Relaxed structures: ZrSiC2

A uniaxial stress strained ZrSiC2 along [0001]. Positive strain is tensile. Indices refer to the conventional cell of the ordered crystal (P63mc). The atoms and the rest of the lattice relaxed, so that the only stress is the imposed one.

ZrSiC2 (P63mc), -0.75% uniaxial strain along [0001], relaxed in r2SCAN:
{"group": "P6_3mc", "cell": {"a": 3.313, "c": 11.166}, "sites": [["C", "2a", 0, 0, 0.0174], ["C", "2b", "1/3", "2/3", 0.2361], ["Si", "2a", 0, 0, 0.1861], ["Zr", "2b", "1/3", "2/3", 0.4364]]}

ZrSiC2 (P63mc), -1.5% uniaxial strain along [0001], relaxed in r2SCAN:
{"group": "P6_3mc", "cell": {"a": 3.32, "c": 11.081}, "sites": [["C", "2a", 0, 0, 0.017], ["C", "2b", "1/3", "2/3", 0.2361], ["Si", "2a", 0, 0, 0.1862], ["Zr", "2b", "1/3", "2/3", 0.4367]]}

ZrSiC2 (P63mc), -2.25% uniaxial strain along [0001], relaxed in r2SCAN:
{"group": "P6_3mc", "cell": {"a": 3.327, "c": 10.997}, "sites": [["C", "2a", 0, 0, 0.0166], ["C", "2b", "1/3", "2/3", 0.236], ["Si", "2a", 0, 0, 0.1864], ["Zr", "2b", "1/3", "2/3", 0.437]]}

ZrSiC2 (P63mc), -2.25% uniaxial strain along [0001], other dimensions held, relaxed in r2SCAN:
{"group": "P6_3mc", "cell": {"a": 3.307, "c": 10.997}, "sites": [["C", "2a", 0, 0, 0.017], ["C", "2b", "1/3", "2/3", 0.2358], ["Si", "2a", 0, 0, 0.1866], ["Zr", "2b", "1/3", "2/3", 0.4366]]}
